Crystal record: Ho2Mn5C4 (Fmmm)

The starting structure is that of Eu2Rh5B4 (Fmmm), with Eu replaced by Ho, Rh replaced by Mn, and B replaced by C.

VASP relaxed the atoms and the lattice in PBE, with PBE PAW potentials (C, Mn_pv, Ho_3), a 520 eV cutoff, Gaussian smearing of 0.1 eV and 7×7×7 k-points along the computed cell's own vectors. The spins are collinear and spin–orbit coupling is left out, so no moment has an orbital part. An atom's moment is the part within a sphere round it, so the atoms' moments needn't add up to the cell's. In a test, such moments on V to Ni lay typically 0.2 to 0.4 μB from measured ordered moments. In a test, a search of spin orders like the one below ended with antiparallel spins for three in four known antiferromagnets, and with parallel ones for seven in eight ferromagnets.

Computing times, on virtual CPUs of a shared Intel Xeon server
Method | k-points | Work | Runs | Total CPU time
PBE (VASP) | 7×7×7 | 1 cell of 11 atoms, relaxed | 6 | 5 h
A total includes any relaxation, mostly from another method's geometry, and further runs for band edges, spin states, other properties or references, whose cells and meshes can differ.

The 4f electrons of Ho are frozen in the core, as in Ho³⁺, so no computed moment includes theirs. By Hund's rules the free ion has 10 μB, from spin and orbit together, and a crystal's field can lower that. The PBE formation energy is against the pure elements, each relaxed by the same method, and has no fitted corrections. In a test on known compounds, such values lay typically 0.05 eV per atom from measured enthalpies, and over 0.18 in one case of ten. It doesn't show whether the crystal is stable against other compounds.

The crystal is orthorhombic (Fmmm). Its 11-atom cell in extended XYZ format, in Å:
11
Lattice="0 4.8181 5.1815 2.4514 0 5.1815 2.4514 4.8181 0" pbc="T T T"
C 2.451 3.34 3.771
C 2.451 6.296 6.592
C 2.451 6.296 3.771
C 2.451 3.34 6.592
Mn 1.226 2.409 5.182
Mn 3.677 7.227 7.772
Mn 1.226 2.409 2.591
Mn 1.226 2.409 0
Mn 2.451 4.818 5.182
Ho 2.451 4.818 8.8
Ho 2.451 4.818 1.563

Spin moments in μB, without the 4f electrons of Ho, in the same order of atoms:
PBE: −0.04 −0.04 −0.04 −0.04 1.83 0.34 0.34 1.83 0.40 −0.12 −0.12

Property | Method and value
Net spin moment of the 11-atom cell, without the 4f electrons of Ho | PBE gives 4.40 μB
Formation energy | PBE gives −0.221 eV/atom
Volume | PBE gives 11.13 Å³ per atom

In PBE the state given has parallel spins, and no gap or one of under 0.1 eV. Its spins started with sizes of 4 μB on Mn. The crystal was first relaxed from a start with parallel spins, and two other patterns of signs were then tried at that geometry. The first state is the one given. The nearest other had antiparallel spins that cancel, and lay 5 meV per atom of Mn above it. So small a difference leaves the true order open. The relaxation kept the symmetry of the atoms and their starting spins. Any distortions of under 0.02 Å were then averaged out.